Relaxed structures: YFeGe2

Films of YFeGe2 with (11-20) faces were cut to different thicknesses. Each has the bulk's composition, and bare surfaces. Indices refer to the conventional cell of the ordered crystal (R-3m). The in-plane lattice was held at the bulk's, and all atoms relaxed.

The (11-20) surface of YFeGe2 (R-3m), 4.0 Å film, spin-polarized, not the ground state, relaxed in PBEsol:
8
Lattice="6.7515 -0.0001 0 -2.0192 5.0528 0 0 0 14.9984" pbc="T T F"
Ge 4.586 0.467 6.275
Ge 0.147 4.586 6.275
Fe -1.01 2.526 6.575
Y 2.366 2.526 6.799
Y 0 0 8.199
Fe 3.376 0 8.423
Ge 4.532 2.06 8.723
Ge 0.2 2.993 8.723

The (11-20) surface of YFeGe2 (R-3m), 4.0 Å film, spin-polarized, not the ground state, relaxed in r2SCAN:
8
Lattice="6.9758 -0.1466 0 -2.1958 5.2501 0 0 0 14.9984" pbc="T T F"
Ge 4.696 0.314 6.262
Ge 0.084 4.789 6.262
Fe -1.098 2.625 6.592
Y 2.39 2.552 6.901
Y 0 0 8.097
Fe 3.488 -0.073 8.406
Ge 4.669 2.091 8.737
Ge 0.11 3.012 8.737

The (11-20) surface of YFeGe2 (R-3m), 6.0 Å film, spin-polarized, not the ground state, relaxed in PBEsol:
12
Lattice="6.7515 -0.0001 0 -2.0192 5.0528 0 0 0 16.9968" pbc="T T F"
Ge 4.626 0.427 6.362
Ge 0.106 4.625 6.362
Fe -1.01 2.526 6.516
Y 2.366 2.526 6.607
Y 0 0 8.498
Fe 3.376 0 8.498
Ge 4.434 2.131 8.498
Ge 0.299 2.922 8.498
Y 2.366 2.526 10.39
Fe -1.01 2.526 10.481
Ge 4.626 0.427 10.635
Ge 0.106 4.625 10.635

The (11-20) surface of YFeGe2 (R-3m), 6.0 Å film, spin-polarized, not the ground state, relaxed in r2SCAN (doubtful):
12
Lattice="6.9758 -0.1466 0 -2.1958 5.2501 0 0 0 16.9968" pbc="T T F"
Ge 4.73 0.31 6.304
Ge 0.05 4.793 6.304
Y 2.39 2.552 6.492
Fe -1.098 2.625 6.654
Fe 3.488 -0.073 8.498
Y 0 0 8.498
Ge 4.366 2.207 8.498
Ge 0.414 2.896 8.498
Fe -1.098 2.625 10.343
Y 2.39 2.552 10.505
Ge 4.73 0.31 10.693
Ge 0.05 4.793 10.693

The (11-20) surface of YFeGe2 (R-3m), 8.0 Å film, spin-polarized, not the ground state, relaxed in PBEsol (doubtful):
16
Lattice="6.7515 -0.0001 0 -2.0192 5.0528 0 0 0 18.9952" pbc="T T F"
Ge 4.608 0.439 6.347
Ge 0.125 4.613 6.347
Fe -1.01 2.526 6.559
Y 2.366 2.526 6.615
Y 0 0 8.424
Fe 3.376 0 8.488
Ge 4.412 2.174 8.529
Ge 0.321 2.879 8.529
Ge 4.706 0.352 10.466
Fe -1.01 2.526 10.507
Ge 0.026 4.7 10.466
Y 2.366 2.526 10.571
Y 0 0 12.381
Fe 3.376 0 12.437
Ge 4.51 2.087 12.648
Ge 0.222 2.966 12.648

The (11-20) surface of YFeGe2 (R-3m), 8.0 Å film, spin-polarized, not the ground state, relaxed in r2SCAN (doubtful):
16
Lattice="6.9758 -0.1466 0 -2.1958 5.2501 0 0 0 18.9952" pbc="T T F"
Ge 4.712 0.316 6.3
Ge 0.068 4.787 6.3
Y 2.39 2.552 6.521
Fe -1.098 2.625 6.654
Y 0 0 8.325
Fe 3.488 -0.073 8.545
Ge 4.383 2.208 8.526
Ge 0.397 2.895 8.526
Ge 4.983 0.197 10.469
Fe -1.098 2.625 10.451
Ge -0.203 4.906 10.469
Y 2.39 2.552 10.671
Fe 3.488 -0.073 12.341
Y 0 0 12.474
Ge 4.653 2.089 12.695
Ge 0.127 3.014 12.695
